Crystal record: Hf2CuAl (Pmmm)

This crystal was built from Ti2CuAl (Pmmm; itself made from TiAl by substitution) by replacing Ti by Hf.

Structure relaxed by r2SCAN in a DFT program. Relaxed separately: PBEsol.

Computing times, on virtual CPUs of a shared AMD EPYC server
Method | k-points | One run
r2SCAN | 14×10×7 | 63 s on 1 CPU
PBEsol | 14×10×7 | 44 s on 1 CPU
r2SCAN+SOC | 14×10×7 | 90 s on 2 CPUs
HSE06 | 11×8×6 | 60 s on 4 CPUs
HSE12 | 11×8×6 | 63 s on 4 CPUs
One run is the wall time to compute the 4-atom cell from scratch, at fixed geometry with those k-points, plus any analysis of its bands, orbitals and charges, which differs between methods.

A machine-learned potential finds that this structure, once disturbed, distorts and gains at least 22 meV per atom. The plasma energy is the unscreened one, from the bands' slopes on the Fermi surface, which was sampled on a fine grid of its own, and not on the k-mesh. It is not the plasmon's energy, which is shifted by transitions between bands. Among metals that have been measured, Drude fits to optical data mostly come within 10% of such values for simple and noble metals. They are up to about 40% lower for transition metals and their compounds, and lower still for strongly correlated ones. The mean over directions is a root mean square. Spin-orbit coupling can matter with Hf: in tests on metals with 5d elements, it lowered the plasma energy by 5% typically and 17% at most. The product ρλ of resistivity and mean free path follows from the Fermi surface alone, which was sampled on a fine grid of its own, and not on the k-mesh. It assumes one mean free path λ for all electrons, and gives neither ρ nor λ by itself. The smaller it is, the less resistivity a thin film's or wire's surfaces add. As a guide to real films it is rough: among metals that have been measured, fits to resistivity against thickness match it for some, and are larger for most, at times tenfold. The mean over directions is a harmonic one. Spin-orbit coupling can matter with Hf: in tests on W and Pt, it raised ρλ by 10 to 25%.

The crystal is orthorhombic (Pmmm). Its primitive cell in extended XYZ format, in Å:
4
Lattice="3.1109 0 0 0 3.8975 0 0 0 5.799" pbc="T T T"
Al 0 0 0
Hf 1.555 1.949 1.48
Hf 1.555 1.949 4.319
Cu 0 0 2.899

Method | Formation energy (eV/atom) | Volume per atom (Å³) | Drude plasma energy (mean over directions), in eV | Resistivity times mean free path, ρλ (mean over directions), in 10⁻¹⁶ Ω m²
r2SCAN | −0.200 | 17.58 | 4.77 | 11.26
PBEsol | −0.197 | 17.23 | 4.82 | 10.03

It has no band gap in r2SCAN, and the states at the Fermi level are mainly Hf d. It has none in HSE06 or HSE12 either. The machine-learned potential PET-OMAD-S has no result, as it relaxes the crystal to another structure.

At 0 K, PBEsol finds no imaginary vibration at the zone centre.